Relaxed structures: Au2CaSiSe2Te2

In Au2CaSiSe2Te2, every Si atom was replaced by Ge or Sn. Each began in the structure of Au2CaSiSe2Te2, and the atoms and the lattice relaxed within its symmetry.

Au2CaSiSe2Te2 (C2), relaxed in r2SCAN (our DFT code) (doubtful: the cell's symmetry or starting geometry may have kept it from a lower structure):
{"group": "C2", "cell": {"a": 11.061, "b": 6.807, "c": 7.083, "beta": 126.23}, "sites": [["Au", "4c", 0.1561, 0.9266, 0.1894], ["Ca", "2a", 0, 0.5081, 0], ["Se", "4c", 0.1395, 0.24, 0.4169], ["Si", "2b", 0, 0.0653, 0.5], ["Te", "4c", 0.1641, 0.8284, 0.8359]]}

Au2CaSiSe2Te2 (C2), relaxed in rev-vdW-DF2 (CP2K) (doubtful: the cell's symmetry or starting geometry may have kept it from a lower structure):
{"group": "C2", "cell": {"a": 11.175, "b": 6.634, "c": 7.163, "beta": 126.03}, "sites": [["Au", "4c", 0.1519, 0.9333, 0.1857], ["Ca", "2a", 0, 0.505, 0], ["Se", "4c", 0.1405, 0.2487, 0.4205], ["Si", "2b", 0, 0.0633, 0.5], ["Te", "4c", 0.1654, 0.8156, 0.8346]]}

Au2CaGeSe2Te2 (C2), relaxed in PBEsol (our DFT code) (doubtful: the cells may differ in a second way, such as a distortion that only some of them made, so their differences needn't come from the stated change):
{"group": "C2", "cell": {"a": 13.386, "b": 5.561, "c": 6.818, "beta": 118.8}, "sites": [["Au", "4c", 0.1533, 0.0035, 0.1674], ["Ca", "2a", 0, 0.4732, 0], ["Ge", "2b", 0, 0.0306, 0.5], ["Se", "4c", 0.1341, 0.2661, 0.44], ["Te", "4c", 0.1434, 0.7602, 0.8319]]}

Au2CaGeSe2Te2 (C2), relaxed in rev-vdW-DF2 (CP2K) (doubtful: it relaxed to a cell whose proportions differ from the given one's by over 8%):
{"group": "C2", "cell": {"a": 13.946, "b": 5.429, "c": 6.948, "beta": 118.17}, "sites": [["Au", "4c", 0.1455, 0.0003, 0.1592], ["Ca", "2a", 0, 0.4827, 0], ["Ge", "2b", 0, 0.0299, 0.5], ["Se", "4c", 0.1312, 0.2734, 0.4354], ["Te", "4c", 0.1443, 0.7517, 0.8284]]}

Au2CaSnSe2Te2 (C2), relaxed in PBEsol (our DFT code) (doubtful: the cells may differ in a second way, such as a distortion that only some of them made, so their differences needn't come from the stated change):
{"group": "C2", "cell": {"a": 14.387, "b": 5.191, "c": 6.91, "beta": 117.13}, "sites": [["Au", "4c", 0.1519, 0.0044, 0.1609], ["Ca", "2a", 0, 0.486, 0], ["Se", "4c", 0.1352, 0.2892, 0.4283], ["Sn", "2b", 0, 0.0265, 0.5], ["Te", "4c", 0.1482, 0.7319, 0.8406]]}

Au2CaSnSe2Te2 (C2), relaxed in rev-vdW-DF2 (CP2K) (doubtful: it relaxed to a cell whose proportions differ from the given one's by over 8%):
{"group": "C2", "cell": {"a": 14.76, "b": 5.212, "c": 7.075, "beta": 117.1}, "sites": [["Au", "4c", 0.1444, 0.0015, 0.1554], ["Ca", "2a", 0, 0.4893, 0], ["Se", "4c", 0.1334, 0.293, 0.4246], ["Sn", "2b", 0, 0.0265, 0.5], ["Te", "4c", 0.1477, 0.7292, 0.8409]]}

Au2CaGeSe2Te2 (C2), held on the lattice of Au2CaSiSe2Te2, relaxed in r2SCAN (our DFT code):
{"group": "C2", "cell": {"a": 11.104, "b": 6.784, "c": 7.076, "beta": 126.15}, "sites": [["Au", "4c", 0.1564, 0.9338, 0.1887], ["Ca", "2a", 0, 0.5099, 0], ["Ge", "2b", 0, 0.0624, 0.5], ["Se", "4c", 0.1443, 0.2439, 0.4129], ["Te", "4c", 0.168, 0.8179, 0.8446]]}

Au2CaGeSe2Te2 (C2), held on the lattice of Au2CaSiSe2Te2, relaxed in PBEsol (our DFT code):
{"group": "C2", "cell": {"a": 10.825, "b": 6.718, "c": 6.999, "beta": 125.89}, "sites": [["Au", "4c", 0.1529, 0.9324, 0.1926], ["Ca", "2a", 0, 0.5108, 0], ["Ge", "2b", 0, 0.0613, 0.5], ["Se", "4c", 0.1493, 0.2501, 0.4143], ["Te", "4c", 0.1717, 0.8131, 0.8498]]}

Au2CaGeSe2Te2 (C2), held on the lattice of Au2CaSiSe2Te2, relaxed in rev-vdW-DF2 (CP2K):
{"group": "C2", "cell": {"a": 11.183, "b": 6.627, "c": 7.164, "beta": 126.01}, "sites": [["Au", "4c", 0.1501, 0.9383, 0.1856], ["Ca", "2a", 0, 0.5059, 0], ["Ge", "2b", 0, 0.0607, 0.5], ["Se", "4c", 0.1477, 0.2565, 0.418], ["Te", "4c", 0.1709, 0.8035, 0.8471]]}
